Relaxed structures: Sr2Ta2O7

In Sr2Ta2O7, one Sr atom in 8 (12-fold site) was replaced by K or Y. All runs used one cell of 44 atoms, in which the atoms and the lattice relaxed.

Sr2Ta2O7 (Cmcm), relaxed in r2SCAN:
{"group": "Cmcm", "cell": {"a": 3.958, "b": 27.316, "c": 5.702}, "sites": [["O", "4a", 0, 0, 0], ["O", "4c", 0, 0.3507, 0.25], ["O", "4c", 0, 0.453, 0.75], ["O", "8f", 0, 0.0992, 0.508], ["O", "8f", 0, 0.2063, 0.5118], ["Sr", "4c", 0, 0.2864, 0.75], ["Sr", "4c", 0, 0.4467, 0.25], ["Ta", "4c", 0, 0.055, 0.25], ["Ta", "4c", 0, 0.1597, 0.75]]}

Sr2Ta2O7 (Cmcm), relaxed in r2SCAN+rVV10+SOC:
{"group": "Cmcm", "cell": {"a": 3.951, "b": 27.151, "c": 5.683}, "sites": [["O", "4a", 0, 0, 0], ["O", "4c", 0, 0.3503, 0.25], ["O", "4c", 0, 0.4529, 0.75], ["O", "8f", 0, 0.0996, 0.5083], ["O", "8f", 0, 0.2069, 0.511], ["Sr", "4c", 0, 0.2872, 0.75], ["Sr", "4c", 0, 0.4465, 0.25], ["Ta", "4c", 0, 0.0552, 0.25], ["Ta", "4c", 0, 0.1603, 0.75]]}

Sr2Ta2O7 (Cmcm), relaxed in HSE06:
{"group": "Cmcm", "cell": {"a": 3.949, "b": 27.398, "c": 5.698}, "sites": [["O", "4a", 0, 0, 0], ["O", "4c", 0, 0.3514, 0.25], ["O", "4c", 0, 0.4532, 0.75], ["O", "8f", 0, 0.0987, 0.5078], ["O", "8f", 0, 0.2055, 0.5125], ["Sr", "4c", 0, 0.2854, 0.75], ["Sr", "4c", 0, 0.4468, 0.25], ["Ta", "4c", 0, 0.0547, 0.25], ["Ta", "4c", 0, 0.159, 0.75]]}

K substituting for Sr (12-fold site) in Sr2Ta2O7 (Cmcm), 1 in 8, relaxed in r2SCAN:
44
Lattice="-3.9664 0 5.6978 -3.9664 0 -5.6978 -1.9833 -13.6352 0" pbc="T T T"
Ta -5.95 -12.124 -4.273
Ta -3.966 -4.353 -4.274
O -3.963 -5.627 -2.915
O -3.953 -2.713 -2.897
O -3.935 -0.025 -2.866
O -5.894 -10.9 -2.824
O -5.943 -8.003 -2.783
K -7.933 -12.203 -1.424
Sr -3.967 -12.166 -1.424
O -7.932 -9.492 -1.424
O -3.967 -9.53 -1.424
Ta -5.958 -9.285 -1.424
Sr -5.948 -5.817 -1.424
Sr -1.985 -5.823 -1.424
Ta -3.969 -1.488 -1.424
O -5.95 -1.36 -1.424
O -1.983 -1.309 -1.424
O -5.943 -8.003 -0.066
O -1.99 -8.006 -0.065
O -5.894 -10.9 -0.024
O -2.04 -10.901 -0.025
O -7.946 -2.714 0.047
O -3.953 -2.713 0.048
O -3.935 -0.025 0.017
O -0.031 -0.026 0.017
O -7.936 -5.628 0.065
O -3.963 -5.627 0.066
O -7.933 -12.354 1.441
O -3.966 -12.354 1.408
Ta -5.95 -12.124 1.424
Sr -7.933 -7.831 1.421
Sr -3.966 -7.831 1.428
Ta -3.966 -4.353 1.425
O -5.95 -4.082 1.411
O -1.983 -4.082 1.438
Sr -5.95 -1.443 1.422
Sr -1.983 -1.442 1.427
O -3.969 -5.628 2.784
O -3.98 -2.714 2.801
O -3.997 -0.026 2.832
O -6.006 -10.902 2.874
O -5.956 -8.006 2.914
Ta -5.94 -9.287 4.273
Ta -3.963 -1.487 4.273

K substituting for Sr (12-fold site) in Sr2Ta2O7 (Cmcm), 1 in 8, relaxed in PBEsol:
44
Lattice="-3.9554 0 5.6736 -3.9554 0 -5.6736 -1.9778 -13.6104 0" pbc="T T T"
Ta -5.933 -12.108 -4.255
Ta -3.955 -4.34 -4.256
O -3.952 -5.623 -2.895
O -3.94 -2.709 -2.89
O -3.926 -0.026 -2.854
O -5.875 -10.881 -2.806
O -5.926 -7.981 -2.779
K -7.911 -12.176 -1.418
Sr -3.956 -12.132 -1.418
O -7.91 -9.479 -1.418
O -3.956 -9.516 -1.418
Ta -5.941 -9.271 -1.418
Sr -5.931 -5.837 -1.418
Sr -1.98 -5.844 -1.418
Ta -3.958 -1.478 -1.418
O -5.933 -1.355 -1.418
O -1.978 -1.299 -1.418
O -5.926 -7.981 -0.058
O -1.985 -7.984 -0.057
O -5.875 -10.881 -0.031
O -2.036 -10.883 -0.031
O -3.926 -0.026 0.018
O -0.03 -0.027 0.018
O -7.914 -5.624 0.057
O -3.952 -5.623 0.058
O -7.926 -2.709 0.053
O -3.94 -2.709 0.054
O -7.911 -12.341 1.436
O -3.956 -12.341 1.401
Ta -5.933 -12.108 1.418
Sr -7.911 -7.785 1.414
Sr -3.955 -7.785 1.423
Ta -3.955 -4.34 1.419
O -5.933 -4.069 1.403
O -1.978 -4.069 1.434
Sr -5.933 -1.445 1.418
Sr -1.978 -1.445 1.418
O -3.959 -5.624 2.78
O -3.971 -2.709 2.783
O -3.985 -0.027 2.819
O -5.991 -10.883 2.868
O -5.941 -7.984 2.894
Ta -5.924 -9.273 4.255
Ta -3.953 -1.478 4.255

K substituting for Sr (12-fold site) in Sr2Ta2O7 (Cmcm), 1 in 8, relaxed in r2SCAN+rVV10+SOC:
44
Lattice="-3.9597 0 5.6782 -3.9597 0 -5.6782 -1.98 -13.5457 0" pbc="T T T"
Ta -5.94 -12.039 -4.258
Ta -3.96 -4.34 -4.259
O -3.956 -5.608 -2.899
O -3.944 -2.707 -2.888
O -3.93 -0.026 -2.856
O -5.883 -10.817 -2.813
O -5.934 -7.931 -2.779
K -7.919 -12.118 -1.42
Sr -3.96 -12.081 -1.42
O -3.96 -9.452 -1.42
O -7.919 -9.42 -1.42
Ta -5.949 -9.208 -1.42
Sr -5.939 -5.756 -1.42
Sr -1.981 -5.764 -1.42
Ta -3.963 -1.481 -1.42
O -5.94 -1.358 -1.42
O -1.98 -1.301 -1.42
O -5.934 -7.931 -0.06
O -1.985 -7.935 -0.06
O -5.883 -10.817 -0.026
O -2.037 -10.819 -0.027
O -7.935 -2.708 0.049
O -3.944 -2.707 0.049
O -3.93 -0.026 0.017
O -0.029 -0.026 0.017
O -7.923 -5.61 0.06
O -3.956 -5.608 0.06
O -7.92 -12.271 1.437
O -3.96 -12.271 1.402
Ta -5.94 -12.039 1.419
Sr -7.919 -7.804 1.418
Sr -3.96 -7.804 1.421
Ta -3.96 -4.34 1.42
O -5.94 -4.067 1.403
O -1.98 -4.066 1.436
Sr -5.94 -1.436 1.417
Sr -1.98 -1.436 1.422
O -3.963 -5.61 2.779
O -3.975 -2.708 2.79
O -3.989 -0.026 2.822
O -5.997 -10.819 2.866
O -5.945 -7.935 2.899
Ta -5.93 -9.211 4.259
Ta -3.957 -1.48 4.259

K substituting for Sr (12-fold site) in Sr2Ta2O7 (Cmcm), 1 in 8, relaxed in HSE06:
44
Lattice="-3.9566 -0.0004 5.6947 -3.9566 -0.0004 -5.6947 -1.9796 -13.6791 0" pbc="T T T"
Ta -5.935 -12.171 -4.271
Ta -3.958 -4.347 -4.272
O -3.955 -5.621 -2.917
O -3.944 -2.708 -2.894
O -3.926 -0.027 -2.865
O -5.878 -10.952 -2.823
O -5.926 -8.051 -2.778
K -7.914 -12.247 -1.424
Sr -3.958 -12.207 -1.424
O -3.956 -9.582 -1.424
O -7.913 -9.536 -1.424
Ta -5.945 -9.334 -1.424
Sr -5.934 -5.863 -1.424
Sr -1.982 -5.869 -1.424
Ta -3.962 -1.488 -1.424
O -5.936 -1.362 -1.424
O -1.979 -1.303 -1.424
O -5.926 -8.051 -0.069
O -1.987 -8.053 -0.069
O -5.878 -10.952 -0.025
O -2.029 -10.95 -0.022
O -7.931 -2.708 0.047
O -3.944 -2.708 0.047
O -3.926 -0.027 0.018
O -0.027 -0.026 0.017
O -7.919 -5.624 0.068
O -3.955 -5.621 0.069
O -7.913 -12.403 1.445
O -3.956 -12.402 1.403
Ta -5.935 -12.171 1.424
Sr -7.915 -7.831 1.418
Sr -3.958 -7.831 1.429
Ta -3.958 -4.347 1.425
O -5.937 -4.076 1.409
O -1.98 -4.076 1.438
Sr -5.939 -1.444 1.422
Sr -1.982 -1.444 1.425
O -3.962 -5.623 2.779
O -3.974 -2.708 2.8
O -3.984 -0.026 2.831
O -5.986 -10.95 2.869
O -5.943 -8.053 2.916
Ta -5.928 -9.336 4.271
Ta -3.956 -1.488 4.271

Y substituting for Sr (12-fold site) in Sr2Ta2O7 (Cmcm), 1 in 8, relaxed in r2SCAN (doubtful: the result may have an error that comes from the set-up or the analysis):
44
Lattice="-3.948 -0.0014 5.684 -3.948 -0.0014 -5.684 -1.9788 -13.6626 0" pbc="T T T"
Ta -5.926 -12.218 -4.265
Ta -3.949 -4.354 -4.27
O -3.913 -5.635 -2.914
O -3.824 -2.699 -2.913
O -6.157 -13.635 -2.817
O -5.875 -8.024 -2.778
O -6.145 -10.984 -2.748
Sr -3.954 -12.214 -1.421
Y -7.869 -11.913 -1.421
O -3.953 -9.694 -1.421
O -7.892 -9.504 -1.421
Ta -5.903 -9.286 -1.421
Sr -1.989 -5.857 -1.421
Sr -5.909 -5.758 -1.421
O -5.927 -1.61 -1.421
Ta -3.958 -1.506 -1.421
O -1.98 -1.119 -1.421
O -6.145 -10.984 -0.094
O -1.751 -11.001 -0.103
O -2.022 -8.062 -0.057
O -5.875 -8.024 -0.064
O -9.665 -13.657 -0.006
O -6.157 -13.635 -0.025
O -7.934 -5.64 0.056
O -3.913 -5.635 0.072
O -8.03 -2.711 0.063
O -3.824 -2.699 0.071
O -3.954 -12.3 1.16
O -5.924 -4.107 1.272
Ta -5.926 -12.218 1.423
Sr -7.897 -7.795 1.369
Ta -3.949 -4.354 1.428
Sr -5.92 -1.516 1.369
Sr -3.949 -7.794 1.473
Sr -1.972 -1.515 1.473
O -1.976 -4.105 1.57
O -7.902 -12.302 1.682
O -5.717 -13.656 2.848
O -3.986 -5.639 2.786
O -4.082 -2.71 2.779
O -5.698 -11.002 2.945
O -5.97 -8.063 2.899
Ta -5.943 -9.32 4.263
Ta -3.945 -1.507 4.263

Y substituting for Sr (12-fold site) in Sr2Ta2O7 (Cmcm), 1 in 8, relaxed in PBEsol (doubtful: the result may have an error that comes from the set-up or the analysis):
44
Lattice="-3.9354 -0.0019 5.6587 -3.9354 -0.0019 -5.6587 -1.9744 -13.6331 0" pbc="T T T"
Ta -3.936 -4.34 -4.252
Ta -5.909 -12.2 -4.246
O -3.898 -5.629 -2.893
O -3.803 -2.688 -2.909
O -6.161 -13.602 -2.799
O -5.859 -7.996 -2.773
O -6.13 -10.957 -2.735
Sr -3.943 -12.179 -1.415
Y -7.839 -11.878 -1.415
O -3.942 -9.676 -1.415
O -7.867 -9.485 -1.415
Ta -5.885 -9.267 -1.415
Sr -1.983 -5.877 -1.415
Sr -5.891 -5.774 -1.415
O -5.909 -1.635 -1.415
Ta -3.946 -1.496 -1.415
O -1.975 -1.1 -1.415
O -6.13 -10.957 -0.094
O -1.741 -10.977 -0.105
O -5.859 -7.996 -0.057
O -9.622 -13.632 -0.005
O -6.161 -13.602 -0.03
O -2.014 -8.039 -0.049
O -7.912 -5.635 0.048
O -3.898 -5.629 0.064
O -8.017 -2.706 0.069
O -3.803 -2.688 0.08
O -3.943 -12.282 1.139
O -5.906 -4.097 1.254
Ta -5.909 -12.2 1.417
Sr -7.872 -7.751 1.366
Ta -3.936 -4.34 1.422
Sr -5.901 -1.528 1.351
Sr -3.936 -7.749 1.463
Sr -1.965 -1.526 1.478
O -1.971 -4.095 1.576
O -7.879 -12.284 1.691
O -5.686 -13.63 2.834
O -3.977 -5.633 2.781
O -4.081 -2.704 2.76
O -5.676 -10.979 2.934
O -5.95 -8.041 2.878
Ta -5.923 -9.305 4.244
Ta -3.935 -1.499 4.244

Y substituting for Sr (12-fold site) in Sr2Ta2O7 (Cmcm), 1 in 8, relaxed in r2SCAN+rVV10+SOC (doubtful: the result may have an error that comes from the set-up or the analysis):
44
Lattice="-3.9372 -0.001 5.6715 -3.9372 -0.001 -5.6715 -1.9722 -13.5688 0" pbc="T T T"
Ta -5.908 -12.128 -4.255
Ta -3.937 -4.337 -4.262
O -3.898 -5.611 -2.906
O -3.795 -2.686 -2.909
O -6.162 -13.538 -2.804
O -5.855 -7.947 -2.775
O -6.133 -10.895 -2.746
Sr -3.944 -12.123 -1.418
Y -7.848 -11.851 -1.418
O -3.942 -9.626 -1.418
O -7.87 -9.423 -1.418
Ta -5.887 -9.205 -1.418
Sr -1.984 -5.799 -1.418
Sr -5.892 -5.69 -1.418
O -5.91 -1.645 -1.418
Ta -3.946 -1.501 -1.418
O -1.974 -1.099 -1.418
O -6.133 -10.895 -0.089
O -1.739 -10.913 -0.099
O -2.02 -7.99 -0.053
O -5.855 -7.947 -0.061
O -9.613 -13.56 -0.012
O -6.162 -13.538 -0.032
O -7.916 -5.616 0.052
O -3.898 -5.611 0.07
O -8.026 -2.698 0.065
O -3.795 -2.686 0.074
O -3.941 -12.224 1.141
O -5.908 -4.083 1.245
Ta -5.908 -12.128 1.419
Sr -7.874 -7.764 1.36
Ta -3.937 -4.337 1.426
Sr -5.903 -1.507 1.363
Sr -3.937 -7.763 1.476
Sr -1.966 -1.506 1.473
O -1.971 -4.082 1.591
O -7.879 -12.225 1.695
O -5.676 -13.559 2.848
O -3.979 -5.615 2.784
O -4.089 -2.697 2.77
O -5.676 -10.914 2.935
O -5.957 -7.991 2.889
Ta -5.926 -9.242 4.254
Ta -3.934 -1.502 4.254

Y substituting for Sr (12-fold site) in Sr2Ta2O7 (Cmcm), 1 in 8, relaxed in HSE06 (doubtful: the result may have an error that comes from the set-up or the analysis):
44
Lattice="-3.9406 -0.0014 5.6793 -3.9406 -0.0014 -5.6793 -1.9754 -13.703 0" pbc="T T T"
Ta -5.915 -12.264 -4.262
Ta -3.942 -4.346 -4.265
O -3.909 -5.629 -2.913
O -3.831 -2.692 -2.912
O -6.131 -13.676 -2.815
O -5.868 -8.071 -2.773
O -6.129 -11.03 -2.744
Sr -3.949 -12.263 -1.42
Y -7.857 -11.931 -1.42
O -3.945 -9.74 -1.42
O -7.878 -9.564 -1.42
Ta -5.891 -9.336 -1.42
Sr -1.985 -5.894 -1.42
Sr -5.9 -5.805 -1.42
O -5.915 -1.601 -1.42
Ta -3.954 -1.5 -1.42
O -1.975 -1.146 -1.42
O -6.129 -11.03 -0.096
O -1.752 -11.044 -0.104
O -5.868 -8.071 -0.067
O -2.015 -8.104 -0.061
O -9.66 -13.697 -0.006
O -6.131 -13.676 -0.024
O -7.916 -5.635 0.061
O -3.909 -5.629 0.073
O -7.999 -2.704 0.065
O -3.831 -2.692 0.072
O -3.946 -12.342 1.171
O -5.913 -4.102 1.291
Ta -5.915 -12.264 1.422
Sr -7.882 -7.789 1.374
Ta -3.942 -4.346 1.426
Sr -5.91 -1.522 1.37
Sr -3.941 -7.788 1.466
O -1.973 -4.1 1.549
Sr -1.969 -1.521 1.47
O -7.887 -12.343 1.668
O -5.72 -13.695 2.846
O -3.976 -5.634 2.779
O -4.058 -2.703 2.775
O -5.693 -11.045 2.943
O -5.956 -8.105 2.901
Ta -5.933 -9.366 4.259
Ta -3.935 -1.503 4.259
